Relaxed structures: PbZnTe2

In PbZnTe2, every Te atom was replaced by S or Se. Each began in the structure of PbZnTe2, and the atoms and the lattice relaxed within its symmetry.

PbZnTe2 (I4/mcm), unstable to distortion according to a learned potential, relaxed in r2SCAN (our DFT code):
{"group": "I4/mcm", "cell": {"a": 8.026, "c": 7.112}, "sites": [["Pb", "4a", 0, 0, 0.25], ["Te", "8h", 0.1781, 0.3219, 0.5], ["Zn", "4b", 0, 0.5, 0.25]]}

PbZnTe2 (I4/mcm), unstable to distortion according to a learned potential, relaxed in PBE (our DFT code):
{"group": "I4/mcm", "cell": {"a": 8.055, "c": 7.153}, "sites": [["Pb", "4a", 0, 0, 0.25], ["Te", "8h", 0.1798, 0.3202, 0.5], ["Zn", "4b", 0, 0.5, 0.25]]}

PbZnTe2 (I4/mcm), unstable to distortion according to a learned potential, relaxed in LDA (SIESTA):
{"group": "I4/mcm", "cell": {"a": 7.848, "c": 7.008}, "sites": [["Pb", "4a", 0, 0, 0.25], ["Te", "8h", 0.1829, 0.3171, 0.5], ["Zn", "4b", 0, 0.5, 0.25]]}

PbZnS2 (I4/mcm), unstable to distortion according to a learned potential, relaxed in r2SCAN (our DFT code):
{"group": "I4/mcm", "cell": {"a": 7.198, "c": 6.498}, "sites": [["Pb", "4a", 0, 0, 0.25], ["S", "8h", 0.1713, 0.3287, 0.5], ["Zn", "4b", 0, 0.5, 0.25]]}

PbZnS2 (I4/mcm), unstable to distortion according to a learned potential, relaxed in LDA (SIESTA):
{"group": "I4/mcm", "cell": {"a": 7.053, "c": 6.402}, "sites": [["Pb", "4a", 0, 0, 0.25], ["S", "8h", 0.1759, 0.3241, 0.5], ["Zn", "4b", 0, 0.5, 0.25]]}

PbZnSe2 (I4/mcm), unstable to distortion according to a learned potential, relaxed in r2SCAN (our DFT code):
{"group": "I4/mcm", "cell": {"a": 7.498, "c": 6.73}, "sites": [["Pb", "4a", 0, 0, 0.25], ["Se", "8h", 0.1747, 0.3253, 0.5], ["Zn", "4b", 0, 0.5, 0.25]]}

PbZnSe2 (I4/mcm), unstable to distortion according to a learned potential, relaxed in PBE (our DFT code):
{"group": "I4/mcm", "cell": {"a": 7.548, "c": 6.787}, "sites": [["Pb", "4a", 0, 0, 0.25], ["Se", "8h", 0.1756, 0.3244, 0.5], ["Zn", "4b", 0, 0.5, 0.25]]}

PbZnSe2 (I4/mcm), unstable to distortion according to a learned potential, relaxed in LDA (SIESTA):
{"group": "I4/mcm", "cell": {"a": 7.366, "c": 6.643}, "sites": [["Pb", "4a", 0, 0, 0.25], ["Se", "8h", 0.1791, 0.3209, 0.5], ["Zn", "4b", 0, 0.5, 0.25]]}

PbZnSe2 (I4/mcm), held on the lattice of PbZnTe2, relaxed in r2SCAN (our DFT code):
{"group": "I4/mcm", "cell": {"a": 8.024, "c": 7.114}, "sites": [["Pb", "4a", 0, 0, 0.25], ["Se", "8h", 0.1641, 0.3359, 0.5], ["Zn", "4b", 0, 0.5, 0.25]]}

PbZnSe2 (I4/mcm), held on the lattice of PbZnTe2, relaxed in PBE (our DFT code):
{"group": "I4/mcm", "cell": {"a": 8.057, "c": 7.15}, "sites": [["Pb", "4a", 0, 0, 0.25], ["Se", "8h", 0.1649, 0.3351, 0.5], ["Zn", "4b", 0, 0.5, 0.25]]}

PbZnSe2 (I4/mcm), held on the lattice of PbZnTe2, relaxed in LDA (SIESTA):
{"group": "I4/mcm", "cell": {"a": 7.849, "c": 7.006}, "sites": [["Pb", "4a", 0, 0, 0.25], ["Se", "8h", 0.1688, 0.3312, 0.5], ["Zn", "4b", 0, 0.5, 0.25]]}
